Crystal record: Ag2CdGeSe2Te2 (P1)

Ag2CdGeSe2Te2 was derived from Ag2HgGeSe2Te2 (C2) by rearranging the Ge and Ag atoms into a pattern of space group P1, then replacing Hg by Cd.

PBEsol: plane-wave DFT (VASP), gave the structure
PET-MAD-S 1.6: machine-learned potential, relaxed for itself

Computing times, on virtual CPUs of a shared Intel Xeon server
Method | k-points | One run
PBEsol (VASP) | 5×5×4 | 3.7 min on 16 CPUs
r2SCAN (VASP) | 5×5×4 | 8.8 min on 16 CPUs
PET-MAD-S 1.6 | n/a | under 1 s on 1 CPU
One run is the wall time to compute the 16-atom cell from scratch, at fixed geometry with those k-points, plus any analysis of its bands, orbitals and charges, which differs between methods.

The crystal is triclinic (P1). Its primitive cell in fractional coordinates:
a, b, c = 7.438, 7.543, 8.663 Å; α, β, γ = 89.54°, 90.06°, 70.96°
Ge 0.2676 0.7295 0.7655
Ge 0.2567 0.2389 0.0147
Ag 0.7781 0.2325 0.2531
Ag 0.7151 0.7799 0.5165
Ag 0.7619 0.7288 0.992
Ag 0.2623 0.2561 0.5014
Se 0.6092 0.6312 0.7533
Se 0.1425 0.1277 0.2458
Se 0.1364 0.6056 0.9949
Se 0.6255 0.1303 0.4846
Te 0.6636 0.608 0.2593
Te 0.127 0.1159 0.7589
Te 0.627 0.1104 0.0081
Te 0.1051 0.6383 0.5214
Cd 0.7046 0.2615 0.7337
Cd 0.2759 0.747 0.2549

Cd has 2 Se at 2.53 to 2.84 and 2 Te at 2.73 to 2.98 Å; Ag has 2 Se at 2.52 to 2.69 and 2 Te at 2.67 to 2.79 Å; Ge has 2 Se at 2.41 to 2.62 and 2 Te at 2.61 to 2.76 Å.

Formation energy (eV/atom): PBEsol gives −0.109, PET-MAD-S 1.6 gives −0.210
Volume per atom (Å³): PBEsol gives 28.72, PET-MAD-S 1.6 gives 29.64
Bulk modulus (GPa): PET-MAD-S 1.6 gives 39

It has no band gap in PBEsol.

At 0 K, PET-MAD-S 1.6 finds no imaginary vibration at the zone centre.